Computed properties of TiV2Si2 (P4/mbm)

This crystal was derived from TiTa2Si2 (P4/mbm) by replacing Ta by V.

How was it computed?
The geometry is from r2SCAN (our DFT code, 500 eV cutoff) under symmetry constraints. Values from PBEsol (our DFT code) follow a separate relaxation.

Computing times, on virtual CPUs of a shared AMD EPYC server
Method | k-points | One run
r2SCAN (our DFT code) | 5×5×9 | 45 s on 1 CPU
PBEsol (our DFT code) | 5×5×9 | 19 s on 1 CPU
SCAN (VASP) | 5×5×9 | not given
HSE06 (our DFT code) | 5×5×9 | 61 s on 4 CPUs
One run is the wall time to compute the 10-atom cell from scratch, at fixed geometry with those k-points, plus any analysis of its bands, orbitals and charges, which differs between methods.

The resistivity is only the part that phonons cause in a perfect, ordered crystal, by the Boltzmann equation with harmonic phonons and no thermal expansion. In tests, half of 74 compounds measured 1.1 to 2 times r2SCAN's value, or 1.2 to 2.1 times PBEsol's, in part from their defects. A quarter measured more, carbides often several times as much, and a few about a third less than was computed. The mean over directions is the inverse of the mean conductivity, and is near a polycrystal's value.

Where are the atoms?
The crystal is tetragonal (P4/mbm). Its primitive cell in fractional coordinates:
a, b, c = 6.484, 6.484, 3.224 Å; α, β, γ = 90°, 90°, 90°
Si 0.372 0.872 0
Si 0.628 0.128 0
Si 0.128 0.372 0
Si 0.872 0.628 0
Ti 0 0 0
Ti 0.5 0.5 0
V 0.1705 0.6705 0.5
V 0.8295 0.3295 0.5
V 0.3295 0.1705 0.5
V 0.6705 0.8295 0.5

What does the calculation predict?
Property | Method and value
Formation energy (eV/atom) | r2SCAN gives −0.654, PBEsol gives −0.673
Volume per atom (Å³) | r2SCAN gives 13.55, PBEsol gives 13.37
Resistivity from phonons at 300 K (mean over directions), in μΩ cm | r2SCAN gives 44.2, PBEsol gives 38.3
Bulk modulus (GPa) | PBEsol gives 186

It has no band gap in r2SCAN, and the states at the Fermi level are mainly V d and Ti d. It has none in HSE06 either.

What is known of its stability?
At 0 K, r2SCAN finds no imaginary vibration in a supercell of 160 atoms.